Relaxed structures: CdHgSeTe

A uniaxial stress strained CdHgSeTe along [001]. Positive strain is tensile. Indices refer to the conventional cell of the ordered crystal (Pm). On the tetragonal axes of the simpler crystal in which Cd and Hg aren't told apart, [001] is of the type <100>. The atoms and the rest of the lattice relaxed, so that the only stress is the imposed one.

CdHgSeTe (Pm), relaxed in PBEsol (our DFT code):
{"group": "Pm", "cell": {"a": 6.289, "b": 4.467, "c": 8.927, "beta": 90.02}, "sites": [["Cd", "1a", 0.021, 0, 0.4986], ["Cd", "1b", 0.4806, 0.5, 0.2493], ["Hg", "1a", 0.0125, 0, 0.0017], ["Hg", "1b", 0.4867, 0.5, 0.7509], ["Se", "1b", 0.2496, 0.5, 0.4992], ["Se", "1b", 0.2499, 0.5, 0.0001], ["Te", "1a", 0.7471, 0, 0.2522], ["Te", "1a", 0.7525, 0, 0.7482]]}

CdHgSeTe (Pm), relaxed in N12 (VASP):
{"group": "Pm", "cell": {"a": 6.333, "b": 4.496, "c": 8.987, "beta": 90.02}, "sites": [["Cd", "1a", 0.0201, 0, 0.4981], ["Cd", "1b", 0.4814, 0.5, 0.2496], ["Hg", "1a", 0.0114, 0, 0.0021], ["Hg", "1b", 0.4876, 0.5, 0.7507], ["Se", "1b", 0.2488, 0.5, 0.4985], ["Se", "1b", 0.2508, 0.5, 0.0008], ["Te", "1a", 0.7465, 0, 0.2525], ["Te", "1a", 0.7533, 0, 0.7477]]}

CdHgSeTe (Pm), relaxed in HSE06 (our DFT code):
{"group": "Pm", "cell": {"a": 6.353, "b": 4.507, "c": 9.001, "beta": 90.04}, "sites": [["Cd", "1a", 0.0216, 0, 0.4989], ["Cd", "1b", 0.4812, 0.5, 0.2489], ["Hg", "1a", 0.0108, 0, 0.0009], ["Hg", "1b", 0.4873, 0.5, 0.752], ["Se", "1b", 0.2488, 0.5, 0.9998], ["Se", "1b", 0.2507, 0.5, 0.4997], ["Te", "1a", 0.7483, 0, 0.2518], ["Te", "1a", 0.7513, 0, 0.748]]}

CdHgSeTe (Pm), relaxed in WC (SIESTA):
{"group": "Pm", "cell": {"a": 6.296, "b": 4.496, "c": 8.961, "beta": 90.03}, "sites": [["Cd", "1a", 0.0182, 0, 0.5011], ["Cd", "1b", 0.4775, 0.5, 0.2472], ["Hg", "1a", 0.0176, 0, 0.008], ["Hg", "1b", 0.4896, 0.5, 0.7439], ["Se", "1b", 0.2468, 0.5, 0.4971], ["Se", "1b", 0.2515, 0.5, 0.9961], ["Te", "1a", 0.7444, 0, 0.254], ["Te", "1a", 0.7544, 0, 0.7526]]}

CdHgSeTe (Pm), -1.6% uniaxial strain along [001], relaxed in r2SCAN (our DFT code):
{"group": "Pm", "cell": {"a": 6.409, "b": 4.511, "c": 8.868, "beta": 90.01}, "sites": [["Cd", "1a", 0.0239, 0, 0.4984], ["Cd", "1b", 0.4823, 0.5, 0.2488], ["Hg", "1a", 0.0124, 0, 0.0017], ["Hg", "1b", 0.4891, 0.5, 0.7517], ["Se", "1b", 0.2478, 0.5, 0.0002], ["Se", "1b", 0.2483, 0.5, 0.499], ["Te", "1a", 0.7455, 0, 0.2527], ["Te", "1a", 0.7507, 0, 0.7474]]}

CdHgSeTe (Pm), -1.6% uniaxial strain along [001], relaxed in PBEsol (our DFT code):
{"group": "Pm", "cell": {"a": 6.355, "b": 4.472, "c": 8.784, "beta": 90.02}, "sites": [["Cd", "1a", 0.0225, 0, 0.4984], ["Cd", "1b", 0.4826, 0.5, 0.2494], ["Hg", "1a", 0.0145, 0, 0.0017], ["Hg", "1b", 0.4888, 0.5, 0.7509], ["Se", "1b", 0.2476, 0.5, 0.4993], ["Se", "1b", 0.2482, 0.5, 0.0001], ["Te", "1a", 0.7452, 0, 0.2523], ["Te", "1a", 0.7506, 0, 0.7479]]}

CdHgSeTe (Pm), -1.6% uniaxial strain along [001], relaxed in N12 (VASP):
{"group": "Pm", "cell": {"a": 6.397, "b": 4.5, "c": 8.843, "beta": 90.01}, "sites": [["Cd", "1a", 0.0218, 0, 0.4978], ["Cd", "1b", 0.4832, 0.5, 0.2498], ["Hg", "1a", 0.0131, 0, 0.002], ["Hg", "1b", 0.4896, 0.5, 0.7508], ["Se", "1b", 0.2471, 0.5, 0.4987], ["Se", "1b", 0.2492, 0.5, 0.0009], ["Te", "1a", 0.7446, 0, 0.2526], ["Te", "1a", 0.7515, 0, 0.7474]]}

CdHgSeTe (Pm), -1.6% uniaxial strain along [001], relaxed in HSE06 (our DFT code):
{"group": "Pm", "cell": {"a": 6.422, "b": 4.505, "c": 8.857, "beta": 90.04}, "sites": [["Cd", "1a", 0.0227, 0, 0.4988], ["Cd", "1b", 0.4829, 0.5, 0.249], ["Hg", "1a", 0.0125, 0, 0.001], ["Hg", "1b", 0.4891, 0.5, 0.7518], ["Se", "1b", 0.2474, 0.5, 0.9998], ["Se", "1b", 0.249, 0.5, 0.4997], ["Te", "1a", 0.7466, 0, 0.252], ["Te", "1a", 0.7497, 0, 0.7479]]}

CdHgSeTe (Pm), -0.8% uniaxial strain along [001], relaxed in r2SCAN (our DFT code):
{"group": "Pm", "cell": {"a": 6.372, "b": 4.512, "c": 8.941, "beta": 90.02}, "sites": [["Cd", "1a", 0.0233, 0, 0.4984], ["Cd", "1b", 0.4814, 0.5, 0.2488], ["Hg", "1a", 0.0115, 0, 0.0017], ["Hg", "1b", 0.4882, 0.5, 0.7518], ["Se", "1b", 0.2485, 0.5, 0.0002], ["Se", "1b", 0.2492, 0.5, 0.499], ["Te", "1a", 0.7463, 0, 0.2526], ["Te", "1a", 0.7515, 0, 0.7474]]}

CdHgSeTe (Pm), -0.8% uniaxial strain along [001], relaxed in PBEsol (our DFT code):
{"group": "Pm", "cell": {"a": 6.321, "b": 4.471, "c": 8.856, "beta": 90.02}, "sites": [["Cd", "1a", 0.0218, 0, 0.4985], ["Cd", "1b", 0.4816, 0.5, 0.2493], ["Hg", "1a", 0.0136, 0, 0.0017], ["Hg", "1b", 0.4878, 0.5, 0.7509], ["Se", "1b", 0.2486, 0.5, 0.4992], ["Se", "1b", 0.249, 0.5, 0.0001], ["Te", "1a", 0.7461, 0, 0.2522], ["Te", "1a", 0.7515, 0, 0.7481]]}

CdHgSeTe (Pm), -0.8% uniaxial strain along [001], relaxed in N12 (VASP):
{"group": "Pm", "cell": {"a": 6.364, "b": 4.499, "c": 8.915, "beta": 90.01}, "sites": [["Cd", "1a", 0.021, 0, 0.498], ["Cd", "1b", 0.4823, 0.5, 0.2497], ["Hg", "1a", 0.0123, 0, 0.002], ["Hg", "1b", 0.4886, 0.5, 0.7507], ["Se", "1b", 0.2479, 0.5, 0.4986], ["Se", "1b", 0.25, 0.5, 0.0008], ["Te", "1a", 0.7455, 0, 0.2526], ["Te", "1a", 0.7523, 0, 0.7476]]}

CdHgSeTe (Pm), -0.8% uniaxial strain along [001], relaxed in HSE06 (our DFT code):
{"group": "Pm", "cell": {"a": 6.388, "b": 4.506, "c": 8.93, "beta": 90.04}, "sites": [["Cd", "1a", 0.0222, 0, 0.4988], ["Cd", "1b", 0.482, 0.5, 0.2489], ["Hg", "1a", 0.0117, 0, 0.001], ["Hg", "1b", 0.4882, 0.5, 0.7519], ["Se", "1b", 0.2481, 0.5, 0.9998], ["Se", "1b", 0.2499, 0.5, 0.4997], ["Te", "1a", 0.7474, 0, 0.2519], ["Te", "1a", 0.7505, 0, 0.748]]}

CdHgSeTe (Pm), +0.8% uniaxial strain along [001], relaxed in r2SCAN (our DFT code):
{"group": "Pm", "cell": {"a": 6.297, "b": 4.514, "c": 9.085, "beta": 90.03}, "sites": [["Cd", "1a", 0.0219, 0, 0.4984], ["Cd", "1b", 0.4794, 0.5, 0.2489], ["Hg", "1a", 0.0101, 0, 0.0017], ["Hg", "1b", 0.4867, 0.5, 0.7518], ["Se", "1b", 0.2501, 0.5, 0.0002], ["Se", "1b", 0.2508, 0.5, 0.499], ["Te", "1a", 0.7478, 0, 0.2523], ["Te", "1a", 0.7532, 0, 0.7477]]}

CdHgSeTe (Pm), +0.8% uniaxial strain along [001], relaxed in PBEsol (our DFT code):
{"group": "Pm", "cell": {"a": 6.254, "b": 4.466, "c": 8.998, "beta": 90.02}, "sites": [["Cd", "1a", 0.0202, 0, 0.4986], ["Cd", "1b", 0.4796, 0.5, 0.2492], ["Hg", "1a", 0.0116, 0, 0.0017], ["Hg", "1b", 0.4857, 0.5, 0.7509], ["Se", "1b", 0.2505, 0.5, 0.4992], ["Se", "1b", 0.2508, 0.5, 0], ["Te", "1a", 0.748, 0, 0.2521], ["Te", "1a", 0.7535, 0, 0.7483]]}

CdHgSeTe (Pm), +0.8% uniaxial strain along [001], relaxed in N12 (VASP):
{"group": "Pm", "cell": {"a": 6.3, "b": 4.495, "c": 9.058, "beta": 90.02}, "sites": [["Cd", "1a", 0.0193, 0, 0.4982], ["Cd", "1b", 0.4805, 0.5, 0.2495], ["Hg", "1a", 0.0106, 0, 0.0022], ["Hg", "1b", 0.4868, 0.5, 0.7506], ["Se", "1b", 0.2496, 0.5, 0.4984], ["Se", "1b", 0.2516, 0.5, 0.0007], ["Te", "1a", 0.7473, 0, 0.2524], ["Te", "1a", 0.7542, 0, 0.7479]]}

CdHgSeTe (Pm), +0.8% uniaxial strain along [001], relaxed in HSE06 (our DFT code):
{"group": "Pm", "cell": {"a": 6.316, "b": 4.509, "c": 9.074, "beta": 90.04}, "sites": [["Cd", "1a", 0.021, 0, 0.4989], ["Cd", "1b", 0.4804, 0.5, 0.2488], ["Hg", "1a", 0.0099, 0, 0.0009], ["Hg", "1b", 0.4864, 0.5, 0.7521], ["Se", "1b", 0.2494, 0.5, 0.9999], ["Se", "1b", 0.2516, 0.5, 0.4997], ["Te", "1a", 0.7492, 0, 0.2517], ["Te", "1a", 0.7521, 0, 0.7481]]}

CdHgSeTe (Pm), +1.6% uniaxial strain along [001], relaxed in r2SCAN (our DFT code):
{"group": "Pm", "cell": {"a": 6.259, "b": 4.516, "c": 9.157, "beta": 90.03}, "sites": [["Cd", "1a", 0.0211, 0, 0.4984], ["Cd", "1b", 0.4783, 0.5, 0.2489], ["Hg", "1a", 0.0096, 0, 0.0018], ["Hg", "1b", 0.4861, 0.5, 0.7517], ["Se", "1b", 0.2509, 0.5, 0.0002], ["Se", "1b", 0.2515, 0.5, 0.4989], ["Te", "1a", 0.7484, 0, 0.2522], ["Te", "1a", 0.7541, 0, 0.7479]]}

CdHgSeTe (Pm), +1.6% uniaxial strain along [001], relaxed in PBEsol (our DFT code):
{"group": "Pm", "cell": {"a": 6.215, "b": 4.468, "c": 9.07, "beta": 90.02}, "sites": [["Cd", "1a", 0.0194, 0, 0.4987], ["Cd", "1b", 0.4786, 0.5, 0.2492], ["Hg", "1a", 0.011, 0, 0.0017], ["Hg", "1b", 0.485, 0.5, 0.7508], ["Se", "1b", 0.2513, 0.5, 0.4992], ["Se", "1b", 0.2516, 0.5, 0], ["Te", "1a", 0.7488, 0, 0.252], ["Te", "1a", 0.7544, 0, 0.7484]]}

CdHgSeTe (Pm), +1.6% uniaxial strain along [001], relaxed in N12 (VASP):
{"group": "Pm", "cell": {"a": 6.264, "b": 4.496, "c": 9.13, "beta": 90.02}, "sites": [["Cd", "1a", 0.0185, 0, 0.4982], ["Cd", "1b", 0.4797, 0.5, 0.2495], ["Hg", "1a", 0.0101, 0, 0.0022], ["Hg", "1b", 0.4861, 0.5, 0.7505], ["Se", "1b", 0.2502, 0.5, 0.4984], ["Se", "1b", 0.2524, 0.5, 0.0007], ["Te", "1a", 0.748, 0, 0.2523], ["Te", "1a", 0.755, 0, 0.7481]]}

CdHgSeTe (Pm), +1.6% uniaxial strain along [001], relaxed in HSE06 (our DFT code):
{"group": "Pm", "cell": {"a": 6.28, "b": 4.511, "c": 9.146, "beta": 90.04}, "sites": [["Cd", "1a", 0.0205, 0, 0.4989], ["Cd", "1b", 0.4796, 0.5, 0.2487], ["Hg", "1a", 0.0089, 0, 0.0008], ["Hg", "1b", 0.4856, 0.5, 0.7522], ["Se", "1b", 0.25, 0.5, 0.9999], ["Se", "1b", 0.2524, 0.5, 0.4997], ["Te", "1a", 0.75, 0, 0.2516], ["Te", "1a", 0.7529, 0, 0.7482]]}

CdHgSeTe (Pm), +1.6% uniaxial strain along [001], relaxed in WC (SIESTA):
{"group": "Pm", "cell": {"a": 6.218, "b": 4.496, "c": 9.104, "beta": 90.01}, "sites": [["Cd", "1a", 0.016, 0, 0.5017], ["Cd", "1b", 0.4753, 0.5, 0.2467], ["Hg", "1a", 0.0166, 0, 0.0086], ["Hg", "1b", 0.488, 0.5, 0.7429], ["Se", "1b", 0.2482, 0.5, 0.4968], ["Se", "1b", 0.2535, 0.5, 0.9957], ["Te", "1a", 0.7461, 0, 0.2543], ["Te", "1a", 0.7563, 0, 0.7534]]}

CdHgSeTe (Pm), +1.6% uniaxial strain along [001], other dimensions held, relaxed in r2SCAN (our DFT code):
{"group": "Pm", "cell": {"a": 6.335, "b": 4.513, "c": 9.157, "beta": 90.02}, "sites": [["Cd", "1a", 0.0208, 0, 0.4983], ["Cd", "1b", 0.4787, 0.5, 0.2489], ["Hg", "1a", 0.0094, 0, 0.0017], ["Hg", "1b", 0.4862, 0.5, 0.7519], ["Se", "1b", 0.2509, 0.5, 0.0003], ["Se", "1b", 0.2515, 0.5, 0.499], ["Te", "1a", 0.7485, 0, 0.2521], ["Te", "1a", 0.754, 0, 0.7478]]}

CdHgSeTe (Pm), +1.6% uniaxial strain along [001], other dimensions held, relaxed in PBEsol (our DFT code):
{"group": "Pm", "cell": {"a": 6.289, "b": 4.467, "c": 9.07, "beta": 90.02}, "sites": [["Cd", "1a", 0.0192, 0, 0.4986], ["Cd", "1b", 0.4791, 0.5, 0.2492], ["Hg", "1a", 0.0107, 0, 0.0016], ["Hg", "1b", 0.4851, 0.5, 0.751], ["Se", "1b", 0.2513, 0.5, 0.4992], ["Se", "1b", 0.2515, 0.5, 0.0001], ["Te", "1a", 0.749, 0, 0.2519], ["Te", "1a", 0.7542, 0, 0.7484]]}

CdHgSeTe (Pm), +1.6% uniaxial strain along [001], other dimensions held, relaxed in N12 (VASP):
{"group": "Pm", "cell": {"a": 6.333, "b": 4.496, "c": 9.13, "beta": 90.02}, "sites": [["Cd", "1a", 0.0184, 0, 0.4981], ["Cd", "1b", 0.48, 0.5, 0.2496], ["Hg", "1a", 0.0099, 0, 0.0021], ["Hg", "1b", 0.4863, 0.5, 0.7507], ["Se", "1b", 0.2502, 0.5, 0.4984], ["Se", "1b", 0.2523, 0.5, 0.0008], ["Te", "1a", 0.748, 0, 0.2523], ["Te", "1a", 0.7549, 0, 0.748]]}

CdHgSeTe (Pm), +1.6% uniaxial strain along [001], other dimensions held, relaxed in HSE06 (our DFT code):
{"group": "Pm", "cell": {"a": 6.353, "b": 4.507, "c": 9.146, "beta": 90.04}, "sites": [["Cd", "1a", 0.0202, 0, 0.4989], ["Cd", "1b", 0.4799, 0.5, 0.2488], ["Hg", "1a", 0.0087, 0, 0.0007], ["Hg", "1b", 0.4859, 0.5, 0.7524], ["Se", "1b", 0.2501, 0.5, 0.9999], ["Se", "1b", 0.2524, 0.5, 0.4997], ["Te", "1a", 0.7501, 0, 0.2515], ["Te", "1a", 0.7528, 0, 0.7481]]}
